Relaxed structures from a DFT study of P on Ge's site in GeSe (Pnma)

They can include metastable forms and reference structures, such as a clean host or a free molecule. Learned potentials proposed many of the starting structures, and made any amorphous part.

A periodic cell (Ge47PSe48, charge -1), relaxed in r2SCAN+rVV10:
96
Lattice="-10.9665 0 9.0978 10.9665 0 9.0978 0 11.3908 9.0978" pbc="T T T"
Se -1.596 0.943 2.302
Ge -1.296 2.844 3.992
Se 3.901 0.994 4.613
Ge 1.401 4.723 5.016
Ge 1.389 0.986 5.12
Ge -4.123 0.952 6.282
Se 1.606 6.684 6.731
Se 1.631 2.889 6.818
Se -1.625 0.948 6.885
Se -1.609 4.736 6.9
Ge 4.117 2.902 7.388
Ge -1.373 2.839 8.602
Ge -1.334 6.633 8.608
Se -7.228 0.77 9.052
Se 3.882 0.965 9.074
Se 3.847 4.81 9.085
Se -3.887 2.818 9.169
Se 7.127 2.845 9.158
Se -3.856 6.628 9.158
Ge 1.377 9.11 9.377
P -9.441 0.167 9.487
Ge 1.387 0.969 9.629
Ge 1.346 4.834 9.733
Ge 6.829 4.749 10.848
Ge -4.107 0.942 10.9
Ge 6.867 0.963 10.883
Ge -4.141 4.734 10.86
Ge -4.112 8.516 10.872
Se 1.659 2.848 11.34
Se -1.605 0.94 11.437
Se -1.622 4.732 11.415
Se 1.591 6.637 11.435
Se -1.61 8.54 11.412
Se -9.377 2.875 11.504
Se 1.613 10.522 11.562
Ge -6.939 2.883 11.946
Ge 4.165 2.887 11.896
Ge -6.807 6.596 11.873
Ge 4.026 6.634 11.927
Ge 4.154 10.472 12.027
Ge -1.335 2.849 13.135
Ge -1.302 6.634 13.1
Ge -1.352 10.441 13.117
Se 3.902 0.962 13.546
Se -7.045 8.522 13.528
Se -3.837 2.842 13.709
Se 7.146 2.856 13.696
Se 3.9 4.714 13.674
Se -7.044 4.789 13.676
Se -3.816 6.627 13.699
Se 7.12 6.637 13.714
Se 3.867 8.546 13.674
Se -3.852 10.435 13.685
Ge 1.396 0.979 14.065
Ge 1.387 4.753 14.113
Ge 1.366 8.535 14.225
Ge -4.101 0.955 15.42
Ge -4.099 4.742 15.417
Ge 6.867 4.736 15.419
Ge -4.113 8.53 15.386
Ge 6.853 8.525 15.422
Se 1.575 2.805 15.857
Se 1.608 6.613 15.887
Se 1.613 10.446 15.931
Se -1.598 0.937 15.999
Se -1.6 4.735 15.995
Se -1.614 8.543 15.979
Se 9.35 8.536 15.986
Ge -6.744 10.403 16.333
Ge -6.899 6.673 16.444
Ge 4.01 2.795 16.483
Ge 4.101 6.593 16.473
Ge 4.113 10.44 16.465
Ge -1.312 2.847 17.715
Ge -1.347 6.641 17.69
Ge -1.361 10.439 17.682
Ge 9.568 10.424 17.69
Se -7.107 8.632 18.108
Se 3.817 4.683 18.171
Se -3.862 6.653 18.239
Se 3.87 8.522 18.161
Se -3.863 10.447 18.269
Se 7.084 10.435 18.274
Ge 1.37 8.525 18.73
Ge 1.32 4.632 18.871
Ge -4.13 8.531 19.954
Se 1.643 6.648 20.442
Se 1.642 10.435 20.418
Se -1.621 4.756 20.508
Se -1.623 8.538 20.526
Ge 4.15 10.443 20.937
Ge -1.34 6.636 22.226
Ge -1.354 10.428 22.241
Se -3.858 10.434 22.813
Ge 1.421 8.48 23.115
Se 1.718 10.404 24.729

A periodic cell (Ge23PSe24, net moment 1 μB), relaxed in r2SCAN+rVV10 with forces of up to 0.13 eV/Å left:
48
Lattice="0 -3.7969 -9.0978 0 -11.3908 0 -10.9665 0 -4.5489" pbc="T T T"
P -9.324 -14.243 -12.923
Se -9.302 -8.513 -11.501
Se -9.223 -4.655 -11.477
Se -9.261 -12.427 -11.423
Ge -6.825 -8.532 -10.89
Ge -6.736 -12.337 -10.806
Ge -6.656 -4.701 -10.794
Ge -1.302 -12.396 -9.565
Ge -1.335 -8.593 -9.608
Ge -1.329 -4.812 -9.55
Se -7.178 -10.417 -9.184
Se -7.137 -6.636 -9.19
Se -7.118 -2.83 -9.107
Se -3.78 -12.406 -9.005
Se -3.792 -8.629 -9.018
Se -3.828 -4.828 -9.014
Ge -9.598 -6.649 -8.56
Ge -9.641 -10.466 -8.53
Ge -9.613 -2.847 -8.535
Ge -4.089 -10.519 -7.312
Ge -4.136 -6.737 -7.332
Ge -4.122 -2.924 -7.315
Se -9.233 -12.339 -6.854
Se -9.288 -8.54 -6.86
Se -9.247 -4.753 -6.865
Se -1.648 -6.696 -6.754
Se -1.589 -10.506 -6.725
Se -1.617 -2.902 -6.746
Ge -6.721 -12.379 -6.39
Ge -6.81 -8.511 -6.294
Ge -6.75 -4.736 -6.251
Ge -1.287 -8.581 -5.073
Ge -1.318 -4.783 -5.066
Ge -1.288 -12.403 -5.041
Se -7.103 -10.461 -4.612
Se -7.135 -6.654 -4.568
Se -7.095 -2.809 -4.617
Se -3.765 -12.402 -4.453
Se -3.751 -8.634 -4.467
Se -3.793 -4.822 -4.493
Ge -9.62 -6.659 -4.062
Ge -9.586 -2.822 -4.129
Ge -4.068 -10.521 -2.756
Ge -4.108 -6.731 -2.809
Ge -4.146 -2.926 -2.797
Se -1.639 -6.714 -2.176
Se -1.664 -2.896 -2.171
Se -1.587 -10.519 -2.141

A periodic cell (Ge23PSe24, net moment 1 μB), relaxed in r2SCAN+rVV10 with forces of up to 0.26 eV/Å left:
48
Lattice="0 -3.7969 -9.0978 0 -11.3908 0 -10.9665 0 -4.5489" pbc="T T T"
Se -9.285 -4.618 -11.558
Se -9.343 -8.459 -11.549
Se -9.392 -12.323 -11.405
Ge -6.9 -8.483 -10.882
Ge -6.885 -12.274 -10.826
Ge -6.756 -4.66 -10.822
Ge -1.363 -12.367 -9.576
Ge -1.402 -8.573 -9.595
Ge -1.375 -4.785 -9.558
Se -7.269 -10.373 -9.184
Se -7.238 -6.576 -9.205
Se -3.885 -4.808 -9.052
Se -7.207 -2.79 -9.139
Se -3.853 -12.391 -9.044
Se -3.875 -8.616 -9.048
Ge -9.744 -10.432 -8.564
Ge -9.708 -6.595 -8.545
Ge -9.691 -2.802 -8.547
Ge -4.202 -6.717 -7.37
Ge -4.179 -2.906 -7.367
Ge -4.163 -10.51 -7.343
Se -9.277 -12.3 -6.883
Se -9.352 -8.502 -6.873
Se -9.299 -4.696 -6.87
Se -1.661 -10.481 -6.757
Se -1.707 -6.686 -6.773
Se -1.671 -2.886 -6.782
Ge -6.748 -12.37 -6.439
Ge -6.865 -8.467 -6.356
Ge -6.8 -4.702 -6.265
Ge -1.293 -12.377 -5.095
Ge -1.313 -8.571 -5.096
Ge -1.347 -4.773 -5.105
Se -7.146 -10.426 -4.691
Se -7.163 -6.624 -4.59
Se -7.111 -2.78 -4.63
Se -3.783 -12.382 -4.488
Se -3.788 -8.614 -4.5
Se -3.815 -4.801 -4.507
Ge -9.605 -2.781 -4.202
Ge -9.652 -6.617 -4.094
P -9.359 -10.36 -3.886
Ge -4.123 -10.509 -2.808
Ge -4.151 -6.718 -2.833
Ge -4.168 -2.898 -2.825
Se -1.69 -6.674 -2.182
Se -1.705 -2.88 -2.166
Se -1.654 -10.49 -2.144

A periodic cell (Ge23PSe24, net moment 1 μB), relaxed in r2SCAN+rVV10 with forces of up to 0.10 eV/Å left:
48
Lattice="0 -3.7969 -9.0978 0 -11.3908 0 -10.9665 0 -4.5489" pbc="T T T"
Ge -9.678 -6.621 -13.001
Se -9.236 -12.396 -11.577
Se -9.266 -8.617 -11.45
Se -9.336 -4.845 -11.244
Ge -6.711 -12.366 -10.8
Ge -6.775 -8.568 -10.844
Ge -6.879 -4.78 -10.815
Ge -1.322 -12.337 -9.601
Ge -1.333 -8.552 -9.597
Ge -1.332 -4.766 -9.556
Se -7.16 -10.483 -9.17
Se -7.061 -6.697 -9.124
Se -7.151 -2.85 -9.146
Se -3.795 -12.372 -9.009
Se -3.8 -8.575 -9.013
Se -3.813 -4.781 -9.008
Ge -9.563 -6.625 -8.79
Ge -9.638 -10.45 -8.568
Ge -9.642 -2.85 -8.599
Ge -4.133 -10.48 -7.336
Ge -4.154 -6.692 -7.338
Ge -4.139 -2.89 -7.324
Se -9.314 -8.516 -6.962
Se -9.328 -4.78 -6.986
Se -9.347 -12.347 -6.875
Se -1.659 -10.454 -6.716
Se -1.677 -6.676 -6.713
Se -1.668 -2.851 -6.73
Ge -6.864 -8.492 -6.361
Ge -6.897 -12.347 -6.286
Ge -6.865 -4.679 -6.334
Ge -1.334 -4.749 -5.057
Ge -1.359 -12.35 -5.038
Ge -1.347 -8.559 -5.025
Se -7.147 -6.609 -4.678
Se -7.19 -10.398 -4.591
Se -7.217 -2.834 -4.606
Se -3.834 -12.368 -4.459
Se -3.82 -8.594 -4.463
Se -3.807 -4.779 -4.47
P -9.408 -10.194 -4.116
Ge -9.606 -6.632 -4.105
Ge -4.121 -10.486 -2.763
Ge -4.142 -6.69 -2.796
Ge -4.153 -2.897 -2.788
Se -1.652 -10.465 -2.158
Se -1.676 -6.656 -2.183
Se -1.679 -2.855 -2.158

A periodic cell (Ge23PSe24, charge +1), relaxed in HSE06:
48
Lattice="0 -3.7969 -9.0978 0 -11.3908 0 -10.9665 0 -4.5489" pbc="T T T"
Se -9.188 -12.404 -11.539
Se -9.323 -8.492 -11.52
Se -9.184 -4.585 -11.511
Ge -6.868 -8.464 -10.845
Ge -6.705 -12.282 -10.732
Ge -6.69 -4.645 -10.704
Ge -1.368 -12.363 -9.585
Ge -1.371 -8.562 -9.6
Ge -1.396 -4.781 -9.578
Se -7.266 -10.373 -9.175
Se -7.253 -6.584 -9.154
Se -7.17 -2.769 -9.058
Se -3.829 -12.378 -9.014
Se -3.816 -8.592 -9.024
Se -3.862 -4.793 -9.015
Ge -9.727 -10.408 -8.525
Ge -9.727 -6.601 -8.519
Ge -9.665 -2.801 -8.512
Ge -4.121 -10.49 -7.333
Ge -4.143 -6.708 -7.343
Ge -4.147 -2.897 -7.327
Se -9.381 -8.51 -6.855
Se -9.321 -12.283 -6.843
Se -1.644 -10.47 -6.757
Se -1.673 -6.662 -6.758
Se -9.331 -4.705 -6.84
Se -1.678 -2.867 -6.763
Ge -6.893 -8.411 -6.358
Ge -6.845 -12.299 -6.332
Ge -6.825 -4.668 -6.325
Ge -1.346 -12.369 -5.081
Ge -1.327 -8.56 -5.092
Ge -1.355 -4.755 -5.087
Se -7.096 -10.359 -4.612
Se -7.169 -6.576 -4.643
Se -7.144 -2.786 -4.635
Se -3.793 -12.378 -4.474
Se -3.78 -8.596 -4.487
Se -3.801 -4.791 -4.485
Ge -9.634 -6.593 -4.131
Ge -9.613 -2.794 -4.121
P -9.252 -10.397 -3.883
Ge -4.108 -10.489 -2.805
Ge -4.123 -6.703 -2.818
Ge -4.139 -2.902 -2.812
Se -1.672 -10.477 -2.169
Se -1.672 -6.673 -2.175
Se -1.685 -2.871 -2.177

A periodic cell (Ge23PSe24, net moment 1 μB), relaxed in HSE06:
48
Lattice="0 -3.7969 -9.0978 0 -11.3908 0 -10.9665 0 -4.5489" pbc="T T T"
Ge -9.682 -10.437 -12.983
Se -9.181 -4.674 -11.52
Se -9.283 -8.432 -11.428
Se -9.33 -12.202 -11.238
Ge -6.882 -12.172 -10.79
Ge -6.811 -8.426 -10.807
Ge -6.663 -4.631 -10.757
Ge -1.323 -12.349 -9.588
Ge -1.335 -8.556 -9.613
Ge -1.355 -4.779 -9.607
Se -7.114 -10.285 -9.078
Se -7.174 -6.535 -9.139
Se -7.114 -2.753 -9.122
Se -3.794 -12.382 -9.028
Se -3.791 -8.586 -9.023
Se -3.83 -4.79 -9.018
Ge -9.601 -10.421 -8.711
Ge -9.594 -2.83 -8.642
Ge -9.656 -6.598 -8.543
Ge -4.137 -10.5 -7.352
Ge -4.155 -6.704 -7.345
Ge -4.14 -2.888 -7.341
Se -9.309 -12.307 -7.006
Se -9.39 -8.498 -6.892
Se -9.31 -4.685 -6.893
Se -1.668 -10.451 -6.729
Se -1.688 -6.656 -6.734
Se -1.679 -2.875 -6.744
Ge -6.85 -12.333 -6.414
Ge -6.962 -8.428 -6.296
Ge -6.851 -4.729 -6.279
Ge -1.325 -12.368 -5.075
Ge -1.347 -8.544 -5.054
Ge -1.366 -4.755 -5.056
Se -7.216 -10.453 -4.65
Se -7.147 -2.783 -4.673
Se -7.234 -6.591 -4.557
Se -3.796 -12.366 -4.489
Se -3.803 -8.589 -4.459
Se -3.824 -4.785 -4.48
P -9.38 -10.699 -4.063
Ge -9.596 -2.82 -4.072
Ge -4.096 -10.495 -2.783
Ge -4.157 -6.691 -2.794
Ge -4.152 -2.886 -2.823
Se -1.649 -10.465 -2.173
Se -1.686 -6.665 -2.174
Se -1.691 -2.868 -2.198

A periodic cell (Ge23PSe24, charge -1), relaxed in HSE06:
48
Lattice="0 -3.7969 -9.0978 0 -11.3908 0 -10.9665 0 -4.5489" pbc="T T T"
Ge -9.673 -6.591 -12.841
Se -9.284 -8.517 -11.327
Se -9.269 -12.316 -11.196
Se -9.287 -4.671 -11.213
Ge -6.797 -12.323 -10.754
Ge -6.865 -8.473 -10.849
Ge -6.811 -4.641 -10.812
Ge -1.498 -12.339 -9.608
Ge -1.318 -4.747 -9.599
Se -7.097 -10.411 -9.129
Ge -9.476 -6.483 -9.105
Se -6.964 -6.549 -9.143
Se -3.903 -12.36 -8.966
Se -3.772 -8.562 -9.015
Se -3.799 -4.748 -9.013
Se -7.05 -2.815 -9.034
Ge -9.56 -2.812 -8.724
Ge -9.573 -10.423 -8.605
Ge -4.169 -6.673 -7.372
Ge -4.176 -10.431 -7.309
Ge -4.194 -2.909 -7.288
Se -8.999 -8.402 -7.197
Se -9.419 -4.756 -7.043
Se -9.379 -12.302 -6.92
Se -1.707 -10.443 -6.725
Se -1.708 -6.641 -6.694
Se -1.72 -2.842 -6.714
Ge -6.568 -8.461 -6.261
Ge -7.03 -4.702 -6.333
Ge -7.002 -12.263 -6.215
Ge -1.398 -12.338 -5.039
Ge -1.384 -8.556 -5.047
Ge -1.38 -4.72 -5.027
Ge -9.705 -7.413 -4.944
Se -7.279 -6.662 -4.675
Se -7.306 -10.253 -4.557
Se -7.285 -2.797 -4.586
Se -3.871 -12.349 -4.48
Se -3.883 -8.57 -4.473
Se -3.839 -4.762 -4.463
P -9.465 -9.654 -4.069
Ge -4.168 -10.483 -2.769
Ge -4.209 -6.664 -2.791
Ge -4.218 -2.869 -2.79
Se -1.692 -10.436 -2.194
Se -1.743 -6.661 -2.187
Se -1.743 -2.84 -2.172
Ge -1.286 -4.742 -0.533

A periodic cell (Ge23PSe24, charge +1), relaxed in DD-RSH-CAM:
48
Lattice="0 -3.7969 -9.0978 0 -11.3908 0 -10.9665 0 -4.5489" pbc="T T T"
Se -9.188 -12.406 -11.538
Se -9.324 -8.492 -11.517
Se -9.183 -4.584 -11.51
Ge -6.86 -8.463 -10.845
Ge -6.695 -12.279 -10.733
Ge -6.679 -4.646 -10.702
Ge -1.358 -12.363 -9.585
Ge -1.36 -8.561 -9.599
Ge -1.387 -4.782 -9.577
Se -7.27 -10.372 -9.172
Se -7.256 -6.586 -9.149
Se -7.172 -2.767 -9.056
Se -3.829 -12.378 -9.017
Se -3.816 -8.593 -9.027
Se -3.863 -4.794 -9.018
Ge -9.741 -10.408 -8.524
Ge -9.741 -6.602 -8.517
Ge -9.678 -2.801 -8.512
Ge -4.131 -10.491 -7.332
Ge -4.153 -6.71 -7.343
Ge -4.156 -2.898 -7.327
Se -9.323 -12.282 -6.839
Se -1.641 -10.47 -6.76
Se -9.384 -8.511 -6.85
Se -1.671 -6.661 -6.762
Se -9.333 -4.705 -6.836
Se -1.676 -2.867 -6.768
Ge -6.885 -8.41 -6.359
Ge -6.835 -12.297 -6.333
Ge -6.816 -4.667 -6.324
Ge -1.333 -12.369 -5.081
Ge -1.313 -8.559 -5.094
Ge -1.341 -4.754 -5.089
Se -7.092 -10.358 -4.61
Se -7.169 -6.575 -4.639
Se -7.144 -2.785 -4.632
Se -3.791 -12.379 -4.478
Se -3.777 -8.597 -4.491
Se -3.798 -4.792 -4.488
Ge -9.644 -6.595 -4.13
Ge -9.623 -2.792 -4.121
P -9.255 -10.397 -3.886
Ge -4.119 -10.491 -2.807
Ge -4.133 -6.704 -2.819
Ge -4.151 -2.903 -2.813
Se -1.674 -10.477 -2.171
Se -1.671 -6.673 -2.177
Se -1.686 -2.87 -2.179

A periodic cell (Ge23PSe24, net moment 1 μB), relaxed in DD-RSH-CAM:
48
Lattice="0 -3.7969 -9.0978 0 -11.3908 0 -10.9665 0 -4.5489" pbc="T T T"
Ge -9.695 -10.44 -12.984
Se -9.181 -4.67 -11.519
Se -9.285 -8.433 -11.427
Se -9.333 -12.208 -11.233
Ge -6.873 -12.173 -10.789
Ge -6.802 -8.426 -10.808
Ge -6.651 -4.629 -10.756
Ge -1.312 -12.348 -9.588
Ge -1.323 -8.556 -9.612
Ge -1.344 -4.778 -9.606
Se -7.115 -10.285 -9.074
Se -7.177 -6.536 -9.137
Se -7.114 -2.751 -9.116
Se -3.793 -12.383 -9.032
Se -3.789 -8.587 -9.026
Se -3.83 -4.791 -9.021
Ge -9.611 -10.425 -8.714
Ge -9.604 -2.829 -8.641
Ge -9.669 -6.599 -8.543
Ge -4.147 -10.502 -7.353
Ge -4.165 -6.705 -7.344
Ge -4.151 -2.89 -7.341
Se -9.311 -12.306 -7.001
Se -9.393 -8.501 -6.889
Se -9.311 -4.685 -6.889
Se -1.667 -10.45 -6.732
Se -1.688 -6.654 -6.737
Se -1.679 -2.875 -6.748
Ge -6.839 -12.33 -6.416
Ge -6.955 -8.428 -6.297
Ge -6.842 -4.728 -6.276
Ge -1.313 -12.368 -5.076
Ge -1.335 -8.542 -5.054
Ge -1.355 -4.754 -5.056
Se -7.146 -2.78 -4.67
Se -7.216 -10.452 -4.648
Se -7.236 -6.592 -4.553
Se -3.795 -12.366 -4.493
Se -3.801 -8.589 -4.462
Se -3.824 -4.786 -4.483
P -9.381 -10.694 -4.061
Ge -9.607 -2.816 -4.073
Ge -4.103 -10.497 -2.784
Ge -4.169 -6.693 -2.793
Ge -4.163 -2.887 -2.823
Se -1.647 -10.465 -2.176
Se -1.686 -6.664 -2.177
Se -1.691 -2.867 -2.201

A periodic cell (Ge23PSe24, charge -1), relaxed in DD-RSH-CAM:
48
Lattice="0 -3.7969 -9.0978 0 -11.3908 0 -10.9665 0 -4.5489" pbc="T T T"
Ge -9.685 -6.593 -12.844
Se -9.283 -8.522 -11.325
Se -9.27 -12.315 -11.195
Se -9.291 -4.669 -11.213
Ge -6.786 -12.322 -10.754
Ge -6.852 -8.473 -10.849
Ge -6.802 -4.64 -10.812
Ge -1.491 -12.339 -9.609
Ge -1.307 -4.747 -9.597
Se -7.096 -10.41 -9.126
Ge -9.484 -6.487 -9.109
Se -6.964 -6.549 -9.141
Se -3.902 -12.36 -8.966
Se -3.769 -8.563 -9.019
Se -3.8 -4.748 -9.017
Se -7.051 -2.815 -9.032
Ge -9.571 -2.811 -8.73
Ge -9.582 -10.423 -8.605
Ge -4.18 -6.674 -7.374
Ge -4.188 -10.431 -7.307
Ge -4.206 -2.911 -7.285
Se -8.996 -8.401 -7.196
Se -9.423 -4.758 -7.042
Se -9.381 -12.304 -6.918
Se -1.707 -10.44 -6.729
Se -1.709 -6.641 -6.697
Se -1.722 -2.842 -6.719
Ge -6.551 -8.458 -6.254
Ge -7.025 -4.701 -6.334
Ge -6.994 -12.261 -6.215
Ge -1.391 -12.339 -5.041
Ge -1.375 -8.556 -5.046
Ge -1.37 -4.719 -5.026
Ge -9.709 -7.408 -4.942
Se -7.275 -6.657 -4.668
Se -7.305 -10.255 -4.554
Se -7.288 -2.797 -4.582
Se -3.873 -12.35 -4.485
Se -3.887 -8.572 -4.476
Se -3.838 -4.763 -4.465
P -9.468 -9.66 -4.064
Ge -4.176 -10.486 -2.767
Ge -4.22 -6.665 -2.79
Ge -4.23 -2.87 -2.788
Se -1.687 -10.436 -2.198
Se -1.744 -6.661 -2.189
Se -1.744 -2.839 -2.172
Ge -1.271 -4.741 -0.532

A periodic cell (Ge23PSe24, charge -1), relaxed in HSE06:
48
Lattice="0 -3.7969 -9.0978 0 -11.3908 0 -10.9665 0 -4.5489" pbc="T T T"
Ge -9.757 -10.45 -12.799
Se -9.259 -12.328 -11.209
Se -9.348 -8.526 -11.201
Se -9.248 -4.783 -11.2
Ge -6.808 -12.263 -10.775
Ge -6.875 -8.487 -10.809
Ge -6.776 -4.753 -10.796
Ge -1.304 -12.363 -9.592
Ge -1.244 -8.549 -9.611
Ge -1.493 -4.78 -9.6
Ge -9.534 -10.347 -9.152
Se -7.015 -10.367 -9.062
Se -7.095 -6.62 -9.09
Se -6.995 -2.854 -9.108
Se -3.782 -12.393 -8.993
Se -3.718 -8.602 -9
Se -3.907 -4.821 -8.993
Ge -9.489 -2.892 -8.799
Ge -9.59 -6.636 -8.617
Ge -4.147 -10.502 -7.344
Ge -4.179 -6.754 -7.316
Ge -4.191 -2.903 -7.316
Se -9.09 -12.356 -7.152
Se -9.458 -8.567 -7.017
Se -9.353 -4.721 -6.964
Se -1.689 -10.484 -6.657
Se -1.716 -6.662 -6.71
Se -1.727 -2.88 -6.701
Ge -6.693 -12.383 -6.364
Ge -7.126 -8.495 -6.232
Ge -6.959 -4.746 -6.235
Ge -1.385 -12.405 -4.99
Ge -1.376 -8.535 -5.018
Ge -1.413 -4.77 -5.029
Ge -9.689 -2.077 -4.894
Se -7.33 -10.578 -4.617
Se -7.269 -2.791 -4.64
Se -3.872 -12.398 -4.459
Se -7.371 -6.613 -4.532
Se -3.886 -4.817 -4.468
Se -3.841 -8.59 -4.448
P -9.45 -11.226 -4.074
Ge -4.173 -10.499 -2.775
Ge -4.182 -6.711 -2.756
Ge -4.197 -2.927 -2.782
Se -1.724 -10.482 -2.171
Se -1.703 -6.669 -2.161
Se -1.714 -2.869 -2.193

A periodic cell (Ge23PSe24, charge -1), relaxed in DD-RSH-CAM:
48
Lattice="0 -3.7969 -9.0978 0 -11.3908 0 -10.9665 0 -4.5489" pbc="T T T"
Ge -9.782 -10.449 -12.794
Se -9.264 -12.331 -11.203
Se -9.364 -8.521 -11.197
Se -9.247 -4.784 -11.197
Ge -6.8 -12.257 -10.779
Ge -6.88 -8.481 -10.814
Ge -6.762 -4.751 -10.792
Ge -1.29 -12.364 -9.594
Ge -1.486 -4.781 -9.604
Ge -9.54 -10.357 -9.138
Se -7.015 -10.362 -9.061
Se -7.1 -6.621 -9.084
Se -6.99 -2.851 -9.106
Se -3.782 -12.395 -9.001
Se -3.707 -8.605 -9.008
Se -3.908 -4.825 -8.999
Ge -9.493 -2.888 -8.806
Ge -9.604 -6.636 -8.612
Ge -4.157 -10.504 -7.35
Ge -4.19 -6.761 -7.32
Ge -4.206 -2.905 -7.32
Se -9.076 -12.353 -7.149
Se -9.463 -8.572 -7.009
Se -9.355 -4.714 -6.96
Se -1.689 -10.489 -6.661
Se -1.718 -6.661 -6.717
Se -1.732 -2.879 -6.706
Ge -6.671 -12.377 -6.351
Ge -7.121 -8.492 -6.227
Ge -6.949 -4.746 -6.232
Ge -1.378 -12.408 -4.989
Ge -1.359 -8.534 -5.023
Ge -1.408 -4.771 -5.032
Ge -9.691 -2.079 -4.886
Se -7.325 -10.573 -4.605
Se -7.264 -2.791 -4.63
Se -3.878 -12.402 -4.465
Se -3.836 -8.591 -4.454
Se -7.384 -6.611 -4.524
Se -3.891 -4.82 -4.473
P -9.451 -11.218 -4.068
Ge -4.185 -10.501 -2.778
Ge -4.19 -6.716 -2.756
Ge -4.205 -2.932 -2.78
Se -1.727 -10.485 -2.177
Se -1.697 -6.67 -2.165
Se -1.708 -2.87 -2.2
Ge -1.219 -4.752 -0.518
